Computed properties of LaNi2SnPb (I4mm)

This crystal was derived from LaNi2SnGe (I4mm; itself made from LaNi2Sn2 by substitution) by replacing Ge by Pb.

PBE: plane-wave DFT (our DFT code), gave the structure
PET-OMat-S: machine-learned potential, relaxed for itself
r2SCAN: meta-GGA DFT (VASP), at the PBE geometry

Computing times, on virtual CPUs of a shared Intel Xeon (Granite Rapids) server
Method | k-points | One run
PBE (our DFT code) | 9×9×9 | 95 s on 1 CPU
r2SCAN (VASP) | 9×9×9 | not given
PET-OMat-S | n/a | under 1 s on 1 CPU
One run is the wall time to compute the 5-atom cell from scratch, at fixed geometry with those k-points, plus any analysis of its bands, orbitals and charges, which differs between methods.

A machine-learned potential finds that this structure, once disturbed, distorts and gains at least 64 meV per atom. The density of states is a broadened average over interpolated bands, and can be 20% or more from the value at the Fermi level itself. The properties listed below are for a state with no moment on Ni. The k-mesh alone can make changes of about 3% in the density of states, so its trend here is hardly resolved.

The crystal is tetragonal (I4mm). Its primitive cell in extended XYZ format, in Å:
5
Lattice="0 -4.5546 0 -4.5546 0 0 2.2773 -2.2773 -5.3061" pbc="T T T"
Ni 0 -2.277 -2.713
Ni -2.277 -4.555 -2.713
Pb -2.277 -2.277 -1.454
Sn 0 -4.555 -3.791
La -2.277 -2.277 -5.247

Property | PBE | PET-OMat-S | r2SCAN
Formation energy (eV/atom) | −0.355 | −0.355 | n/a
Volume per atom (Å³) | 22.01 | 21.85 | n/a
Density of states at E_F (states/eV per atom) | 0.82 | n/a | 0.75

It has no band gap in PBE.

At 0 K, PET-OMat-S finds it unstable, with imaginary vibration at the zone centre (down to 56i cm⁻¹).